Relaxed structures: Hf3WSi8

In Hf3WSi8, one Hf atom in 12 (site 2 of 2) was replaced by Zr or Ta. All runs used one cell of 48 atoms, in which the atoms and the lattice relaxed.

Zr substituting for Hf (site 2 of 2) in Hf3WSi8 (Amm2), 1 in 12, relaxed in r2SCAN (doubtful: the cells may differ in a second way, such as a distortion that only some of them made, so their differences needn't come from the stated change):
48
Lattice="0 -5.4557 -7.1666 -7.1871 -7.2859 0.0091 -7.1871 7.286 -0.0091" pbc="T T T"
Si -10.781 -7.29 -6.497
Si -3.594 -7.299 -6.487
Si -7.187 -10.915 -6.373
Si -10.781 -3.627 -6.429
Si -7.188 -3.63 -6.382
Si -3.594 -3.623 -6.419
Si -7.187 -7.3 -6.272
Si -7.187 -0.014 -6.281
Hf -12.587 -5.46 -5.659
Hf -8.975 -5.46 -5.659
Hf -5.398 -5.462 -5.653
Hf -1.789 -5.462 -5.653
Hf -8.967 -9.104 -5.598
Hf -5.406 -9.107 -5.594
Hf -8.969 -1.821 -5.603
Hf -5.407 -1.818 -5.607
Si -8.973 -7.265 -3.565
Si -5.398 -7.267 -3.556
Si -10.781 -5.463 -3.564
Si -7.187 -5.453 -3.588
Si -3.594 -5.47 -3.552
Si -12.595 -3.652 -3.554
Si -8.966 -3.652 -3.554
Si -5.408 -3.652 -3.554
Si -1.779 -3.652 -3.554
Si -3.594 -1.814 -3.557
Si -8.976 0.019 -3.565
Si -5.401 0.021 -3.574
Si -7.187 1.833 -3.597
Si -10.781 -1.808 -3.546
Si -7.188 -9.106 -3.396
Si -7.187 -1.82 -3.405
W -7.189 -7.115 -1.629
W -7.187 -3.796 -1.601
W -7.185 0.171 -1.638
W -7.187 3.49 -1.61
Hf -10.781 -3.633 -1.486
Hf -3.594 -3.633 -1.487
Hf -10.781 -0.002 -1.471
Zr -3.594 -0.002 -1.47
Si -12.747 -1.818 -0.874
Si -8.815 -1.818 -0.874
Si -5.562 -1.825 -0.87
Si -1.625 -1.825 -0.87
Si -8.945 -5.453 -0.797
Si -5.428 -5.458 -0.803
Si -8.947 1.828 -0.812
Si -5.43 1.833 -0.806

Zr substituting for Hf (site 2 of 2) in Hf3WSi8 (Amm2), 1 in 12, relaxed in PBEsol (doubtful: the cells may differ in a second way, such as a distortion that only some of them made, so their differences needn't come from the stated change):
48
Lattice="0 -5.4656 -7.0224 -7.1665 -7.3161 0.0218 -7.1664 7.3162 -0.0218" pbc="T T T"
Si -10.75 -7.313 -6.337
Si -3.583 -7.32 -6.329
Si -10.75 -3.634 -6.264
Si -3.583 -3.631 -6.255
Si -7.166 -10.958 -6.221
Si -7.167 -3.642 -6.243
Si -7.166 -7.323 -6.063
Si -7.167 -0.007 -6.085
Hf -12.55 -5.471 -5.569
Hf -8.949 -5.471 -5.569
Hf -5.382 -5.473 -5.563
Hf -1.784 -5.473 -5.563
Hf -8.938 -9.137 -5.499
Hf -5.394 -9.141 -5.496
Hf -8.939 -1.824 -5.518
Hf -5.395 -1.821 -5.521
Si -8.952 -7.286 -3.498
Si -5.378 -7.288 -3.489
Si -10.75 -5.482 -3.487
Si -7.167 -5.461 -3.517
Si -3.583 -5.487 -3.476
Si -12.559 -3.657 -3.483
Si -8.94 -3.657 -3.483
Si -5.393 -3.656 -3.483
Si -1.774 -3.656 -3.483
Si -10.75 -1.81 -3.48
Si -3.583 -1.814 -3.49
Si -8.955 0.028 -3.511
Si -5.381 0.031 -3.519
Si -7.166 1.855 -3.538
Si -7.167 -9.142 -3.302
Si -7.166 -1.826 -3.324
W -7.17 -7.132 -1.579
W -7.163 0.184 -1.601
W -7.167 -3.817 -1.52
W -7.166 3.5 -1.542
Hf -10.75 -3.635 -1.433
Hf -3.583 -3.634 -1.433
Hf -10.75 -0.01 -1.43
Zr -3.583 -0.01 -1.43
Si -12.738 -1.821 -0.88
Si -8.762 -1.821 -0.88
Si -5.574 -1.825 -0.878
Si -1.593 -1.825 -0.878
Si -8.937 -5.476 -0.803
Si -5.395 -5.48 -0.808
Si -8.938 1.836 -0.83
Si -5.396 1.84 -0.825

Ta substituting for Hf (site 2 of 2) in Hf3WSi8 (Amm2), 1 in 12, relaxed in r2SCAN (doubtful: the cells may differ in a second way, such as a distortion that only some of them made, so their differences needn't come from the stated change):
48
Lattice="0 -5.4257 -7.1347 -7.1927 -7.2547 0.016 -7.1926 7.2547 -0.016" pbc="T T T"
Si -3.596 -3.655 -6.487
Si -10.789 -3.628 -6.457
Si -10.789 -7.242 -6.379
Si -7.191 -7.235 -6.359
Si -3.596 -7.217 -6.376
Si -7.195 0.02 -6.375
Si -7.195 -10.905 -6.305
Si -7.19 -3.65 -6.321
Hf -8.981 -9.072 -5.62
Hf -5.41 -9.062 -5.627
Hf -12.606 -5.437 -5.558
Hf -8.972 -5.437 -5.558
Hf -5.413 -5.432 -5.564
Hf -1.78 -5.432 -5.564
Hf -8.976 -1.807 -5.643
Hf -5.404 -1.818 -5.636
Si -7.197 -9.057 -3.562
Si -7.189 -1.802 -3.578
Si -8.987 -7.263 -3.509
Si -5.414 -7.261 -3.517
Si -10.789 -5.438 -3.519
Si -3.596 -5.424 -3.518
Si -12.598 -3.598 -3.533
Si -8.98 -3.598 -3.533
Si -5.399 -3.6 -3.532
Si -1.793 -3.6 -3.532
Si -10.789 -1.812 -3.541
Si -3.596 -1.818 -3.541
Si -8.972 -0.006 -3.533
Si -5.398 -0.008 -3.525
Si -7.196 -5.431 -3.375
Si -7.19 1.824 -3.391
W -7.2 -7.394 -1.571
W -7.182 -3.445 -1.604
W -7.185 -0.139 -1.587
W -7.203 3.81 -1.62
Hf -10.789 -3.632 -1.457
Hf -10.789 0.006 -1.478
Ta -3.596 -0.002 -1.526
Hf -3.596 -3.614 -1.447
Si -8.857 -5.459 -0.892
Si -5.537 -5.43 -0.873
Si -8.848 1.825 -0.889
Si -5.529 1.795 -0.908
Si -12.62 -1.805 -0.799
Si -8.958 -1.805 -0.799
Si -5.41 -1.777 -0.809
Si -1.783 -1.777 -0.809

Ta substituting for Hf (site 2 of 2) in Hf3WSi8 (Amm2), 1 in 12, relaxed in PBEsol (doubtful: the cells may differ in a second way, such as a distortion that only some of them made, so their differences needn't come from the stated change):
48
Lattice="0 -5.4426 -6.9949 -7.1777 -7.2863 0.0225 -7.1777 7.2863 -0.0225" pbc="T T T"
Si -3.589 -3.664 -6.336
Si -10.767 -3.64 -6.308
Si -10.767 -7.267 -6.212
Si -7.178 -7.266 -6.215
Si -3.589 -7.249 -6.203
Si -7.178 0.02 -6.237
Si -7.178 -10.945 -6.117
Si -7.177 -3.659 -6.139
Hf -8.957 -1.808 -5.558
Hf -5.392 -1.818 -5.551
Hf -8.964 -9.105 -5.529
Hf -5.398 -9.094 -5.535
Hf -12.582 -5.458 -5.47
Hf -8.951 -5.458 -5.47
Hf -5.405 -5.453 -5.479
Hf -1.772 -5.453 -5.479
Si -7.181 -9.087 -3.489
Si -12.568 -3.609 -3.474
Si -8.965 -3.609 -3.474
Si -5.384 -3.611 -3.473
Si -1.793 -3.611 -3.473
Si -10.767 -1.818 -3.475
Si -7.174 -1.801 -3.512
Si -3.589 -1.821 -3.473
Si -8.952 0.001 -3.47
Si -5.389 -0.002 -3.461
Si -8.966 -7.289 -3.438
Si -5.404 -7.285 -3.448
Si -10.767 -5.46 -3.447
Si -3.589 -5.446 -3.45
Si -7.181 -5.455 -3.298
Si -7.175 1.832 -3.32
W -7.167 -3.453 -1.561
W -7.188 3.833 -1.583
W -7.183 -7.431 -1.491
W -7.172 -0.145 -1.513
Ta -3.589 0.009 -1.469
Hf -10.767 -3.656 -1.412
Hf -3.589 -3.639 -1.402
Hf -10.767 0.015 -1.431
Si -8.816 -5.475 -0.898
Si -5.545 -5.451 -0.883
Si -8.81 1.835 -0.906
Si -5.539 1.811 -0.921
Si -12.579 -1.815 -0.813
Si -8.954 -1.815 -0.813
Si -5.385 -1.787 -0.818
Si -1.793 -1.787 -0.818
